Relaxed structures: HfB2

Hydrostatic pressure was applied to HfB2. The atoms and the lattice relaxed at each pressure.

HfB2 (P6/mmm), at 2.5 GPa, relaxed in PBE (VASP):
{"group": "P6/mmm", "cell": {"a": 3.134, "c": 3.472}, "sites": [["B", "2d", "1/3", "2/3", 0.5], ["Hf", "1a", 0, 0, 0]]}

HfB2 (P6/mmm), at 5 GPa, relaxed in PBE (VASP):
{"group": "P6/mmm", "cell": {"a": 3.125, "c": 3.46}, "sites": [["B", "2d", "1/3", "2/3", 0.5], ["Hf", "1a", 0, 0, 0]]}

HfB2 (P6/mmm), at 7.5 GPa, relaxed in PBEsol (our DFT code):
{"group": "P6/mmm", "cell": {"a": 3.102, "c": 3.409}, "sites": [["B", "2d", "1/3", "2/3", 0.5], ["Hf", "1a", 0, 0, 0]]}

HfB2 (P6/mmm), at 7.5 GPa, relaxed in PBE (VASP):
{"group": "P6/mmm", "cell": {"a": 3.117, "c": 3.448}, "sites": [["B", "2d", "1/3", "2/3", 0.5], ["Hf", "1a", 0, 0, 0]]}

HfB2 (P6/mmm), at 7.5 GPa, relaxed in r2SCAN (our DFT code):
{"group": "P6/mmm", "cell": {"a": 3.11, "c": 3.441}, "sites": [["B", "2d", "1/3", "2/3", 0.5], ["Hf", "1a", 0, 0, 0]]}

HfB2 (P6/mmm), at 10 GPa, relaxed in PBE (VASP):
{"group": "P6/mmm", "cell": {"a": 3.108, "c": 3.436}, "sites": [["B", "2d", "1/3", "2/3", 0.5], ["Hf", "1a", 0, 0, 0]]}
